Cubic HfV3C4 from first principles

This crystal was built from TaC (Fm-3m) by replacing 75% of the Ta by V in an ordered pattern, then replacing Ta by Hf.

Method
The geometry is from PBEsol (our DFT code, 420 eV cutoff) under symmetry constraints. Values from the hybrid HSE06 (our DFT code) and the machine-learned potential PET-OMAD-S follow a separate relaxation.

Computing times, on virtual CPUs of a shared AMD EPYC server
Method | k-points | One run
PBEsol (our DFT code) | 9×9×9 | 12 s on 1 CPU
r2SCAN (VASP) | 9×9×9 | not given
r2SCAN-L (VASP) | 9×9×9 | not given
HSE06 (our DFT code) | 7×7×7 | 29 s on 4 CPUs
RPA@r2SCAN (VASP) | n/a | not given
PET-OMAD-S | n/a | under 1 s on 1 CPU
PBEsol+DMFT (w2dynamics) | 16×16×16 | not given
One run is the wall time to compute the 8-atom cell from scratch, at fixed geometry with those k-points, plus any analysis of its bands, orbitals and charges, which differs between methods. The RPA's time for a cell covers about twenty starts of its program, on the primitive cell and several k-meshes, which count as one run. DMFT's k-points and times are for primitive cells, which can have fewer atoms, and one run covers its bands and all the iterations of its loop.

The formation energy's elemental references include diamond-cubic C. HSE06 tends to make a metal's bands too wide and its moments too large, so a GGA is often nearer to measurement. The density of states is a broadened average over interpolated bands, and can be 20% or more from the value at the Fermi level itself.

Properties
Formation energy (eV/atom): PBEsol gives −0.503, HSE06 gives −0.507, PET-OMAD-S gives −0.519
Volume per atom (Å³): PBEsol gives 9.66, HSE06 gives 9.67, PET-OMAD-S gives 9.70
Bulk modulus (GPa): PBEsol gives 292, HSE06 gives 303, PET-OMAD-S gives 281
Density of states at E_F (states/eV per atom): PBEsol gives 0.53, HSE06 gives 0.41
Shear modulus (GPa): PBEsol gives 204, HSE06 gives 220, PET-OMAD-S gives 168
Debye temperature from elasticity (K): PBEsol gives 773, HSE06 gives 803, PET-OMAD-S gives 704

It has no band gap in PBEsol, and the states at the Fermi level are mainly V d. It has none in HSE06 either. Dynamical mean-field theory (PBEsol+DMFT in w2dynamics; U = 4.9 eV and J = 0.64 eV on V d) describes the paramagnet at 600 K. Such results depend on U and J. The paramagnet is a Fermi liquid. It has a mass enhancement of 1.2 and no large unscreened d moment.

Stability
At 0 K, PBEsol finds no imaginary vibration at the zone centre, though PET-OMAD-S finds it unstable, with imaginary vibration in a supercell of 64 atoms (down to 94i cm⁻¹). The RPA's numerical error is about 5 meV per atom in a crystal with a clear gap and 15 in one without, or at times three times that, so it doesn't resolve smaller differences. In RPA@r2SCAN (VASP), at the PBEsol geometry and so with some strain energy, this crystal's formation energy from the elements is −0.481 eV/atom.

Structure
The crystal is cubic (Pm-3m). Its primitive cell in POSCAR format:
HfV3C4
1.0
-4.2593 0 0
0 0 4.2593
0 4.2593 0
C V Hf
4 3 1
Direct
0.5 0.5 0.5
0.5 0 0
0 0.5 0
0 0 0.5
0 0 0
0 0.5 0.5
0.5 0 0.5
0.5 0.5 0